Relaxed structures: MoSiC2

In MoSiC2, every Mo atom was replaced by Nb, Sn, Hf or Ta. Each began in the structure of MoSiC2, and the atoms and the lattice relaxed within its symmetry.

HfSiC2 (P-4m2), held on the lattice of MoSiC2, relaxed in PBE (GPAW):
{"group": "P-4m2", "cell": {"a": 3.146, "c": 4.806}, "sites": [["C", "2g", 0, 0.5, 0.2122], ["Hf", "1c", 0.5, 0.5, 0.5], ["Si", "1a", 0, 0, 0]]}
